Orthorhombic Sr2CaCr3Ni3P6 from first principles

Sr2CaCr3Ni3P6 was derived from SrCrNiP2 (I-4m2) by replacing 33.3% of the Sr by Ca in an ordered pattern.

Method
VASP relaxed the cell in r2SCAN, with PBE PAW potentials (P, Ca_sv, Cr, Ni, Sr_sv), a 450 eV cutoff, Gaussian smearing of 0.1 eV. A copy was also relaxed with PBEsol (VASP).

Computing times, on virtual CPUs of a shared Intel Xeon server
Method | k-points | One run
r2SCAN (VASP) | 7×7×7 | not given
r2SCAN (GPAW) | 7×7×7 | 36 min on 8 CPUs
PBEsol (VASP) | 7×7×7 | not given
TM (VASP) | 7×7×7 | not given
One run is the wall time to compute the 15-atom cell from scratch, at fixed geometry with those k-points, plus any analysis of its bands, orbitals and charges, which differs between methods.

The properties listed below are for a state with no moment on Cr or Ni. The formation energy's elemental references include orthorhombic P. The density of states is a broadened average over interpolated bands, and can be 20% or more from the value at the Fermi level itself.

Structure
The crystal is orthorhombic (F222). Its primitive cell in POSCAR format:
Sr2CaCr3Ni3P6
1.0
-3.8076 -3.8076 0
1.9038 1.9038 -5.8117
3.8065 -7.6141 0
P Cr Ni Ca Sr
6 3 3 1 2
Direct
0.3148 0.2974 0.6683
0.6469 0.2937 0
0.9825 0.2974 0.3317
0.3531 0.7063 0
0.6858 0.7026 0.3317
0.0168 0.7026 0.6683
0.0826 0.5 0.8349
0.4174 0.5 0.1651
0.75 0.5 0.5
0.5827 0.5 0.8346
0.9173 0.5 0.1654
0.25 0.5 0.5
0 0 0
0.3343 0 0.3314
0.6657 0 0.6686

Stability
At 0 K, the machine-learned potential MACE-MPA-0 finds no imaginary vibration in a supercell of 60 atoms. Its r2SCAN energy of mixing from SrCrNiP2 and CaCrNiP2 in the I-4m2 structure is +7 meV/atom.

Properties
Property | Method and value
Formation energy (eV/atom) | r2SCAN gives −0.801, PBEsol gives −0.816
Volume per atom (Å³) | r2SCAN gives 16.85, PBEsol gives 16.25
Density of states within 0.4 eV of E_F (states/eV per atom) | r2SCAN gives 0.61, PBEsol gives 0.65

It has no band gap in r2SCAN, and the states at the Fermi level are mainly Cr d.